Relaxed structures: CrMnCoSi

In CrMnCoSi, every Mn atom was replaced by Ti, V or Fe. Each began in the structure of CrMnCoSi, and the atoms and the lattice relaxed within its symmetry.

CrMnCoSi (F-43m), spin-polarized, relaxed in r2SCAN-L (VASP) (doubtful):
{"group": "F-43m", "cell": {"a": 5.666}, "sites": [["Co", "4b", 0, 0, 0.5], ["Cr", "4a", 0, 0, 0], ["Mn", "4c", 0.25, 0.25, 0.25], ["Si", "4d", 0.25, 0.25, 0.75]]}

CrTiCoSi (F-43m), spin-polarized, relaxed in r2SCAN (our DFT code) (doubtful):
{"group": "F-43m", "cell": {"a": 5.92}, "sites": [["Co", "4b", 0, 0, 0.5], ["Cr", "4a", 0, 0, 0], ["Si", "4d", 0.25, 0.25, 0.75], ["Ti", "4c", 0.25, 0.25, 0.25]]}

CrVCoSi (F-43m), relaxed in r2SCAN (our DFT code):
{"group": "F-43m", "cell": {"a": 5.644}, "sites": [["Co", "4b", 0, 0, 0.5], ["Cr", "4a", 0, 0, 0], ["Si", "4d", 0.25, 0.25, 0.75], ["V", "4c", 0.25, 0.25, 0.25]]}

CrVCoSi (F-43m), relaxed in r2SCAN-L (VASP):
{"group": "F-43m", "cell": {"a": 5.658}, "sites": [["Co", "4b", 0, 0, 0.5], ["Cr", "4a", 0, 0, 0], ["Si", "4d", 0.25, 0.25, 0.75], ["V", "4c", 0.25, 0.25, 0.25]]}

CrFeCoSi (F-43m), spin-polarized, relaxed in PBEsol (our DFT code):
{"group": "F-43m", "cell": {"a": 5.568}, "sites": [["Co", "4b", 0, 0, 0.5], ["Cr", "4a", 0, 0, 0], ["Fe", "4c", 0.25, 0.25, 0.25], ["Si", "4d", 0.25, 0.25, 0.75]]}

CrFeCoSi (F-43m), spin-polarized, relaxed in r2SCAN-L (VASP) (doubtful):
{"group": "F-43m", "cell": {"a": 5.628}, "sites": [["Co", "4b", 0, 0, 0.5], ["Cr", "4a", 0, 0, 0], ["Fe", "4c", 0.25, 0.25, 0.25], ["Si", "4d", 0.25, 0.25, 0.75]]}

CrTiCoSi (F-43m), held on the lattice of CrMnCoSi, spin-polarized, relaxed in PBEsol (our DFT code):
{"group": "F-43m", "cell": {"a": 5.594}, "sites": [["Co", "4b", 0, 0, 0.5], ["Cr", "4a", 0, 0, 0], ["Si", "4d", 0.25, 0.25, 0.75], ["Ti", "4c", 0.25, 0.25, 0.25]]}

CrTiCoSi (F-43m), held on the lattice of CrMnCoSi, spin-polarized, relaxed in r2SCAN (our DFT code) (doubtful: a control may not isolate what it is meant to, or may not be quite as described):
{"group": "F-43m", "cell": {"a": 5.721}, "sites": [["Co", "4b", 0, 0, 0.5], ["Cr", "4a", 0, 0, 0], ["Si", "4d", 0.25, 0.25, 0.75], ["Ti", "4c", 0.25, 0.25, 0.25]]}

CrTiCoSi (F-43m), held on the lattice of CrMnCoSi, spin-polarized, relaxed in r2SCAN-L (VASP):
{"group": "F-43m", "cell": {"a": 5.666}, "sites": [["Co", "4b", 0, 0, 0.5], ["Cr", "4a", 0, 0, 0], ["Si", "4d", 0.25, 0.25, 0.75], ["Ti", "4c", 0.25, 0.25, 0.25]]}
